Relaxed structures: TlInTe2

Films of TlInTe2 with (101) faces were cut to different thicknesses. Each has the bulk's composition, and bare surfaces. The in-plane lattice was held at the bulk's, and all atoms relaxed.

TlInTe2 (I4/mcm), relaxed in PBEsol (GPAW):
{"group": "I4/mcm", "cell": {"a": 8.377, "c": 7.11}, "sites": [["In", "4b", 0, 0.5, 0.25], ["Te", "8h", 0.1849, 0.3151, 0], ["Tl", "4a", 0, 0, 0.25]]}

The (101) surface of TlInTe2 (I4/mcm), 5.4 Å film, relaxed in PBEsol (GPAW):
8
Lattice="6.9082 0 0 -1.8296 6.6616 0 0 0 16.4158" pbc="T T F"
Te 2.151 4.864 6.503
Te 5.961 2.456 6.752
Tl 1.251 0.038 7.19
In 4.839 0.29 8.14
In 3.899 3.582 8.276
Tl 0.579 3.834 9.226
Te 2.777 1.416 9.664
Te 4.757 5.669 9.912

The (101) surface of TlInTe2 (I4/mcm), 8.1 Å film, relaxed in PBEsol (GPAW):
12
Lattice="6.9082 0 0 -1.8296 6.6616 0 0 0 19.1262" pbc="T T F"
Te 2.406 5.331 6.388
Tl -1.339 6.002 6.819
Te 6.196 2.443 7.239
In 3.49 3.083 7.256
Te 2.445 1.401 9.22
In 5.227 1.164 9.563
Tl 0.932 4.592 9.563
Te 4.362 5.205 9.906
Te 6.204 2.438 11.887
In -1.2 6.659 11.87
Tl 2.894 2.776 12.307
Te 1.254 6.209 12.738

The (101) surface of TlInTe2 (I4/mcm), 10.8 Å film, relaxed in PBEsol (GPAW):
16
Lattice="6.9082 0 0 -1.8296 6.6616 0 0 0 21.8366" pbc="T T F"
Te 2.381 5.332 6.411
Tl -1.36 6.08 6.788
Te -0.688 2.518 7.235
In 3.511 3.12 7.325
Te 2.426 1.396 9.205
In 5.23 1.19 9.53
Tl 0.954 4.63 9.453
Te 4.427 5.277 9.94
Te 6.141 2.466 11.897
In -1.571 6.554 12.307
Tl 2.705 3.114 12.384
Te 1.233 6.348 12.631
In 0.148 4.624 14.512
Te 4.347 5.226 14.602
Tl 5.019 1.664 15.049
Te 1.279 2.412 15.426
